Relaxed structures: BiSbSe2Te

Sheets with different numbers of (0001) layers were taken from layered BiSbSe2Te, stacked as in the bulk. Indices refer to the conventional cell of the ordered crystal (R3m). Each sheet stands free in vacuum, and its atoms and in-plane lattice relaxed.

A sheet of BiSbSe2Te (R3m), 1 layer, relaxed in r2SCAN+D3(BJ):
5
Lattice="4.1576 0 0 -2.0788 3.6006 0 0 0 20.0203" pbc="T T F"
Se 0 2.4 6.501
Bi 2.079 1.2 8.041
Se 0 0 9.971
Sb 0 2.4 11.785
Te 2.079 1.2 13.53

A sheet of BiSbSe2Te (R3m), 1 layer, relaxed in PBE+D3(BJ):
5
Lattice="4.1443 0 0 -2.0721 3.589 0 0 0 20.0203" pbc="T T F"
Se 0 2.393 6.482
Bi 2.072 1.196 8.049
Se 0 0 9.978
Sb 0 2.393 11.777
Te 2.072 1.196 13.542

A sheet of BiSbSe2Te (R3m), 2 layers, relaxed in r2SCAN+D3(BJ):
10
Lattice="4.1629 0 0 -2.0814 3.6052 0 0 0 29.628" pbc="T T F"
Se 0 2.403 6.326
Bi 2.081 1.202 7.862
Se 0 0 9.79
Sb 0 2.403 11.597
Te 2.081 1.202 13.341
Se 0 0 16.294
Bi 0 2.403 17.84
Se 2.081 1.202 19.759
Sb 0 0 21.572
Te 0 2.403 23.312

A sheet of BiSbSe2Te (R3m), 2 layers, relaxed in PBE+D3(BJ):
10
Lattice="4.1538 0 0 -2.0769 3.5973 0 0 0 29.628" pbc="T T F"
Se 0 2.398 6.455
Bi 2.077 1.199 8.015
Se 0 0 9.94
Sb 0 2.398 11.734
Te 2.077 1.199 13.496
Se 0 0 16.129
Bi 0 2.398 17.708
Se 2.077 1.199 19.62
Sb 0 0 21.419
Te 0 2.398 23.177
